Relaxed structures: SrMo17C18

A second Sr atom was put on Mo sites at different distances from the first, in Sr-doped MoC. All runs used one cell of 36 atoms, in which the atoms and the lattice relaxed.

SrMo17C18 (R3m), relaxed in r2SCAN:
{"group": "R3m", "cell": {"a": 8.844, "c": 17.031}, "sites": [["C", "9b", 0.2116, 0.4232, 0.2578], ["C", "9b", 0.2133, 0.4265, 0.0753], ["C", "9b", 0.2212, 0.1106, 0.9155], ["C", "9b", 0.2213, 0.1107, 0.084], ["C", "9b", 0.2214, 0.4428, 0.9161], ["C", "9b", 0.2217, 0.4433, 0.4181], ["Mo", "3a", 0, 0, 0.1663], ["Mo", "3a", 0, 0, 0.3309], ["Mo", "3a", 0, 0, 0.6697], ["Mo", "3a", 0, 0, 0.8332], ["Mo", "3a", 0, 0, 0.9994], ["Mo", "18c", 0.0012, 0.3315, 0.9999], ["Mo", "18c", 0.0072, 0.3356, 0.8333], ["Sr", "3a", 0, 0, 0.5011]]}

SrMo17C18 (R3m), relaxed in PBEsol:
{"group": "R3m", "cell": {"a": 8.776, "c": 16.949}, "sites": [["C", "9b", 0.2117, 0.4233, 0.2572], ["C", "9b", 0.2132, 0.4263, 0.076], ["C", "9b", 0.221, 0.1105, 0.0839], ["C", "9b", 0.2212, 0.1106, 0.9156], ["C", "9b", 0.2217, 0.4434, 0.9163], ["C", "9b", 0.2218, 0.4435, 0.4179], ["Mo", "3a", 0, 0, 0.1665], ["Mo", "3a", 0, 0, 0.3313], ["Mo", "3a", 0, 0, 0.6692], ["Mo", "3a", 0, 0, 0.8331], ["Mo", "3a", 0, 0, 0.9995], ["Mo", "18c", 0.001, 0.3315, 0.9999], ["Mo", "18c", 0.0066, 0.3354, 0.8333], ["Sr", "3a", 0, 0, 0.5011]]}

SrMo8C9 (R3m), close pair, relaxed in r2SCAN:
{"group": "R3m", "cell": {"a": 8.991, "c": 17.043}, "sites": [["C", "9b", 0.1941, 0.3883, 0.2489], ["C", "9b", 0.2074, 0.4148, 0.4256], ["C", "9b", 0.2142, 0.4284, 0.0765], ["C", "9b", 0.2186, 0.1093, 0.0817], ["C", "9b", 0.2194, 0.1097, 0.9163], ["C", "9b", 0.22, 0.11, 0.2515], ["Mo", "3a", 0, 0, 0.1658], ["Mo", "3a", 0, 0, 0.3332], ["Mo", "3a", 0, 0, 0.8377], ["Mo", "3a", 0, 0, 0.999], ["Mo", "18c", 0.0096, 0.3362, 0.9988], ["Mo", "18c", 0.0148, 0.3407, 0.8326], ["Sr", "3a", 0, 0, 0.5082], ["Sr", "3a", 0, 0, 0.666]]}

SrMo8C9 (R3m), close pair, relaxed in PBEsol:
{"group": "R3m", "cell": {"a": 8.911, "c": 16.963}, "sites": [["C", "9b", 0.1937, 0.3874, 0.249], ["C", "9b", 0.2085, 0.417, 0.4245], ["C", "9b", 0.2145, 0.429, 0.0775], ["C", "9b", 0.2183, 0.1091, 0.0817], ["C", "9b", 0.2194, 0.1097, 0.2514], ["C", "9b", 0.2201, 0.11, 0.9159], ["Mo", "3a", 0, 0, 0.1659], ["Mo", "3a", 0, 0, 0.3337], ["Mo", "3a", 0, 0, 0.8365], ["Mo", "3a", 0, 0, 0.9989], ["Mo", "18c", 0.0087, 0.3355, 0.9991], ["Mo", "18c", 0.0132, 0.3398, 0.8327], ["Sr", "3a", 0, 0, 0.509], ["Sr", "3a", 0, 0, 0.6651]]}

SrMo8C9 (Cc), middle pair, relaxed in r2SCAN:
{"group": "Cc", "cell": {"a": 12.678, "b": 8.983, "c": 7.639, "beta": 113.1}, "sites": [["C", "4a", 0.0325, 0.3968, 0.4974], ["C", "4a", 0.0526, 0.2342, 0.0482], ["C", "4a", 0.0556, 0.0805, 0.5286], ["C", "4a", 0.2215, 0.0812, 0.36], ["C", "4a", 0.2354, 0.234, 0.8613], ["C", "4a", 0.2382, 0.3981, 0.3658], ["C", "4a", 0.3726, 0.0834, 0.1869], ["C", "4a", 0.3902, 0.2512, 0.6935], ["C", "4a", 0.3923, 0.4183, 0.1998], ["Mo", "4a", 0.0821, 0.2415, 0.3354], ["Mo", "4a", 0.0841, 0.0777, 0.8353], ["Mo", "4a", 0.2484, 0.0807, 0.6651], ["Mo", "4a", 0.2521, 0.2434, 0.1727], ["Mo", "4a", 0.2609, 0.4106, 0.6716], ["Mo", "4a", 0.4093, 0.0827, 0.4921], ["Mo", "4a", 0.4129, 0.2547, 0.9956], ["Mo", "4a", 0.4195, 0.418, 0.5034], ["Sr", "4a", 0.0899, 0.4153, 0.8374]]}

SrMo8C9 (Cc), middle pair, relaxed in PBEsol:
{"group": "Cc", "cell": {"a": 12.566, "b": 8.907, "c": 7.605, "beta": 113.43}, "sites": [["C", "4a", 0.0967, 0.102, 0.1344], ["C", "4a", 0.0988, 0.2666, 0.6381], ["C", "4a", 0.1116, 0.4187, 0.14], ["C", "4a", 0.2781, 0.4191, 0.9711], ["C", "4a", 0.2806, 0.2659, 0.4531], ["C", "4a", 0.2969, 0.1023, 0.9991], ["C", "4a", 0.4421, 0.4179, 0.8011], ["C", "4a", 0.4433, 0.2505, 0.3062], ["C", "4a", 0.4598, 0.0831, 0.8142], ["Mo", "4a", 0.0746, 0.0892, 0.8294], ["Mo", "4a", 0.0816, 0.2561, 0.3285], ["Mo", "4a", 0.0847, 0.4191, 0.8349], ["Mo", "4a", 0.2494, 0.4219, 0.6648], ["Mo", "4a", 0.2509, 0.2579, 0.165], ["Mo", "4a", 0.4148, 0.4179, 0.4971], ["Mo", "4a", 0.4197, 0.2542, 0.0034], ["Mo", "4a", 0.4228, 0.0831, 0.5066], ["Sr", "4a", 0.2437, 0.0852, 0.6628]]}

SrMo8C9 (R3m), far pair, relaxed in r2SCAN:
{"group": "R3m", "cell": {"a": 8.981, "c": 17.063}, "sites": [["C", "9b", 0.2098, 0.4195, 0.9225], ["C", "9b", 0.2102, 0.4204, 0.2561], ["C", "9b", 0.2107, 0.4213, 0.743], ["C", "9b", 0.2109, 0.4218, 0.0775], ["C", "9b", 0.22, 0.11, 0.9157], ["C", "9b", 0.2203, 0.1102, 0.7516], ["Mo", "3a", 0, 0, 0.3338], ["Mo", "3a", 0, 0, 0.6694], ["Mo", "3a", 0, 0, 0.8333], ["Mo", "3a", 0, 0, 0.9974], ["Mo", "18c", 0.0011, 0.3277, 0.8333], ["Mo", "18c", 0.0015, 0.3344, 0.6666], ["Sr", "3a", 0, 0, 0.1668], ["Sr", "3a", 0, 0, 0.5012]]}

SrMo8C9 (R3m), far pair, relaxed in PBEsol:
{"group": "R3m", "cell": {"a": 8.901, "c": 16.983}, "sites": [["C", "9b", 0.2104, 0.4208, 0.2554], ["C", "9b", 0.2104, 0.4208, 0.9225], ["C", "9b", 0.2108, 0.4216, 0.0779], ["C", "9b", 0.2113, 0.4225, 0.7434], ["C", "9b", 0.2203, 0.1101, 0.9157], ["C", "9b", 0.2204, 0.1102, 0.7514], ["Mo", "3a", 0, 0, 0.3339], ["Mo", "3a", 0, 0, 0.6686], ["Mo", "3a", 0, 0, 0.8333], ["Mo", "3a", 0, 0, 0.9979], ["Mo", "18c", 0.0014, 0.3287, 0.8333], ["Mo", "18c", 0.0014, 0.334, 0.6666], ["Sr", "3a", 0, 0, 0.1671], ["Sr", "3a", 0, 0, 0.5008]]}
